Computed properties of Rb2H2SSe (Pm)

The starting structure is a calculated one from the Open Quantum Materials Database.

Method
Structure relaxed by r2SCAN in our DFT code. Also run on that structure: the hybrid HSE06 (VASP) and RPA@r2SCAN (VASP). Relaxed separately: PBEsol (our DFT code).

Computing times, on virtual CPUs of a shared AMD EPYC server
Method | k-points | One run
r2SCAN (our DFT code) | 6×5×4 | 58 s on 1 CPU
PBEsol (our DFT code) | 6×5×4 | 24 s on 1 CPU
rSCAN (GPAW) | 6×5×4 | not given
rMGGAC (VASP) | 6×5×4 | not given
revPBE0 (VASP) | 3×3×2 | not given
HSE06 (VASP) | 3×3×2 | not given
RPA@r2SCAN (VASP) | n/a | not given
One run is the wall time to compute the 6-atom cell from scratch, at fixed geometry with those k-points, plus any analysis of its bands, orbitals and charges, which differs between methods. The RPA's time for a cell covers about twenty starts of its program, on the primitive cell and several k-meshes, which count as one run.

The formation energy's elemental references include the S8 molecule. The RPA's numerical error is about 5 meV per atom in a crystal with a clear gap and 15 in one without, or at times three times that, so it doesn't resolve smaller differences.

Structure
data_Rb2H2SSe
_symmetry_space_group_name_H-M 'Pm'
_symmetry_Int_Tables_number 6
_cell_length_a 4.646
_cell_length_b 5.263
_cell_length_c 7.028
_cell_angle_alpha 90
_cell_angle_beta 101.65
_cell_angle_gamma 90
loop_
_atom_site_label
_atom_site_fract_x
_atom_site_fract_y
_atom_site_fract_z
H1 0.6968 0 0.3611
H2 0.7442 0.5 0.1492
S1 0.4908 0.5 0.0169
Se1 0.9752 0 0.5039
Rb1 0.0019 0 0.0049
Rb2 0.4747 0.5 0.523

Properties
Property | r2SCAN | HSE06 | PBEsol | RPA@r2SCAN
Band gap (eV) | 3.38 | 3.93 | 2.75 | n/a
Formation energy (eV/atom) | −0.872 | n/a | −0.739 | −0.897
Volume per atom (Å³) | 28.05 | n/a | 26.88 | n/a
Mean static permittivity | 5.8 | n/a | 6.7 | n/a
Harmonic-mean electron mass (m_e) | 0.385 | n/a | 0.350 | n/a
Harmonic-mean hole mass (m_e) | 1.05 | n/a | 0.93 | n/a

In r2SCAN the gap is direct; the valence edge is mainly Se p and S p. The cohesive energies that follow leave out zero-point motion and spin-orbit coupling. Auxiliary-field quantum Monte Carlo (AFQMC, in our DFT code with VASP) gives a cohesive energy of 2.88 ± 0.05 eV/atom at the r2SCAN geometry, while PBEsol gives 2.84, r2SCAN gives 2.80, Hartree-Fock gives 1.93 and the RPA on Hartree-Fock's orbitals gives 2.66.

Stability
At 0 K, r2SCAN finds no imaginary vibration at the zone centre, though PBEsol finds almost no stiffness against one strain.